Orthorhombic Li2MnAlF7 from first principles

The starting structure is that of Na2NiAlF7 (Imma), with Ni replaced by Mn, and Na replaced by Li.

VASP relaxed the atoms and the lattice in PBE+U, with PBE PAW potentials (Li_sv, F, Al, Mn_pv), a 520 eV cutoff, Gaussian smearing of 0.05 eV, U = 3.9 eV on Mn d and 4×4×4 k-points along the computed cell's own vectors. r2SCAN was run once at that geometry, with no U, from the same starting spins. The spins are collinear and spin–orbit coupling is left out, so no moment has an orbital part. An atom's moment is the part within a sphere round it, so the atoms' moments needn't add up to the cell's. In a test, such moments on V to Ni lay typically 0.2 to 0.4 μB from measured ordered moments. In a test, a search of spin orders like the one below ended with antiparallel spins for three in four known antiferromagnets, and with parallel ones for seven in eight ferromagnets.

Computing times, on virtual CPUs of a shared Intel Xeon server
Method | k-points | Work | Runs | Total CPU time
PBE+U (VASP) | 4×4×4 | 1 cell of 22 atoms, relaxed | 5 | 92 min
r2SCAN (VASP) | 4×4×4 | 1 cell of 22 atoms, fixed geometry | 1 | 57 min
A total includes any relaxation, mostly from another method's geometry, and further runs for band edges, spin states, other properties or references, whose cells and meshes can differ.

A machine-learned potential finds that the relaxed structure, once disturbed, distorts and gains about 67 meV per atom or more. The PBE+U formation energy is against the pure elements, each relaxed by the same method but with no U on Mn. It includes the fitted corrections of Wang et al. (2021) that the Materials Project uses: −0.462 eV for each F and −1.668 eV for each Mn. In a test on known compounds, such values lay typically 0.05 eV per atom from measured enthalpies, and over 0.18 in one case of ten. It doesn't show whether the crystal is stable against other compounds.

The crystal is orthorhombic (Imma). Its 22-atom cell in JSON:
{"lattice_angstrom": [[-3.6952, 5.199, 3.4648], [3.6952, -5.199, 3.4648], [3.6952, 5.199, -3.4648]], "species": ["Li", "Li", "Li", "Li", "F", "F", "F", "F", "F", "F", "F", "F", "F", "F", "F", "F", "F", "F", "Al", "Al", "Mn", "Mn"], "fractional": [[0.0, 0.0, 0.5], [0.0, 0.5, 0.0], [0.0, 0.0, 0.0], [0.5, 0.0, 0.5], [0.6128, 0.3091, 0.9434], [0.1342, 0.3306, 0.4434], [0.6401, 0.8901, 0.75], [0.23, 0.7542, 0.4758], [0.6128, 0.6694, 0.3036], [0.2216, 0.2458, 0.9758], [0.3599, 0.1099, 0.25], [0.77, 0.2458, 0.5242], [0.7784, 0.7542, 0.0242], [0.3872, 0.3306, 0.6964], [0.1342, 0.6909, 0.8036], [0.3872, 0.6909, 0.0566], [0.8658, 0.6694, 0.5566], [0.8658, 0.3091, 0.1964], [0.5, 0.5, 0.0], [0.0, 0.5, 0.5], [0.5, 0.0, 0.0], [0.5, 0.5, 0.5]]}

Spin moments in μB, in the same order of atoms:
PBE+U: 0.00 0.00 0.00 0.00 0.02 −0.02 0.00 0.00 −0.02 0.00 0.00 0.00 0.00 −0.02 0.02 0.02 −0.02 0.02 0.00 0.00 4.68 −4.68
r2SCAN: 0.00 0.00 0.00 0.00 0.02 −0.02 0.00 0.00 −0.02 0.00 0.00 0.00 0.00 −0.02 0.02 0.02 −0.02 0.02 0.00 0.00 4.62 −4.62

Net spin moment of the 22-atom cell: PBE+U gives 0.00 μB, r2SCAN gives 0.00 μB
Formation energy: PBE+U gives −3.309 eV/atom
Volume: PBE+U gives 12.10 Å³ per atom

In PBE+U the state given has antiparallel spins that cancel, and a gap at the computed k-points. Its spins started with sizes of 5 μB on Mn. The crystal was first relaxed from a start with parallel spins, and one other pattern of signs was then tried at that geometry. That lay 5 meV per atom of Mn below the first state, so it was relaxed in its turn and is the one given. The first had parallel spins, with a net moment of 10.00 μB for this cell. So small a difference leaves the true order open. The relaxation kept the symmetry of the atoms and their starting spins. Any distortions of under 0.02 Å were then averaged out.